Relaxed structures: K2TaNbO6

Biaxial strain was applied to K2TaNbO6 in the (001) plane. Positive strain is tensile. The atoms and the rest of the lattice relaxed, so that the only stress is the imposed one.

K2TaNbO6 (Pm), -0.75% biaxial strain in the (001) plane, relaxed in PBEsol:
{"group": "Pm", "cell": {"a": 3.974, "b": 3.946, "c": 8.066, "beta": 90.06}, "sites": [["K", "1b", 0.5174, 0.5, 0.2429], ["K", "1b", 0.5191, 0.5, 0.7442], ["Nb", "1a", 0.0064, 0, 0.9995], ["O", "1a", 0.0239, 0, 0.2344], ["O", "1a", 0.024, 0, 0.7343], ["O", "1a", 0.5228, 0, 0.4847], ["O", "1a", 0.5281, 0, 0.9853], ["O", "1b", 0.0229, 0.5, 0.4832], ["O", "1b", 0.0318, 0.5, 0.9844], ["Ta", "1a", 0.0195, 0, 0.499]]}

K2TaNbO6 (Pm), -1.5% biaxial strain in the (001) plane, relaxed in PBEsol:
{"group": "Pm", "cell": {"a": 3.944, "b": 3.916, "c": 8.139, "beta": 90.04}, "sites": [["K", "1b", 0.519, 0.5, 0.2443], ["K", "1b", 0.5207, 0.5, 0.7459], ["Nb", "1a", 0.0126, 0, 0.0024], ["O", "1a", 0.0221, 0, 0.2331], ["O", "1a", 0.0222, 0, 0.7329], ["O", "1a", 0.5215, 0, 0.4833], ["O", "1a", 0.5254, 0, 0.9842], ["O", "1b", 0.0214, 0.5, 0.4813], ["O", "1b", 0.0299, 0.5, 0.9827], ["Ta", "1a", 0.0211, 0, 0.5018]]}

K2TaNbO6 (Pm), -2.25% biaxial strain in the (001) plane, relaxed in PBEsol (doubtful):
{"group": "Pm", "cell": {"a": 3.914, "b": 3.886, "c": 8.228, "beta": 90.03}, "sites": [["K", "1b", 0.5202, 0.5, 0.246], ["K", "1b", 0.5216, 0.5, 0.7477], ["Nb", "1a", 0.0178, 0, 0.0054], ["O", "1a", 0.0217, 0, 0.2317], ["O", "1a", 0.0217, 0, 0.7314], ["O", "1a", 0.5213, 0, 0.4819], ["O", "1a", 0.5231, 0, 0.9832], ["O", "1b", 0.0206, 0.5, 0.4794], ["O", "1b", 0.0262, 0.5, 0.9809], ["Ta", "1a", 0.0217, 0, 0.5045]]}

K2TaNbO6 (Pm), -2.25% biaxial strain in the (001) plane, other dimensions held, relaxed in PBEsol:
{"group": "Pm", "cell": {"a": 3.914, "b": 3.886, "c": 8.001, "beta": 90.07}, "sites": [["K", "1b", 0.5202, 0.5, 0.2425], ["K", "1b", 0.521, 0.5, 0.7443], ["Nb", "1a", 0.0164, 0, 0.9996], ["O", "1a", 0.022, 0, 0.2358], ["O", "1a", 0.0221, 0, 0.736], ["O", "1a", 0.5216, 0, 0.4842], ["O", "1a", 0.5229, 0, 0.985], ["O", "1b", 0.0216, 0.5, 0.4822], ["O", "1b", 0.027, 0.5, 0.9833], ["Ta", "1a", 0.0213, 0, 0.4991]]}
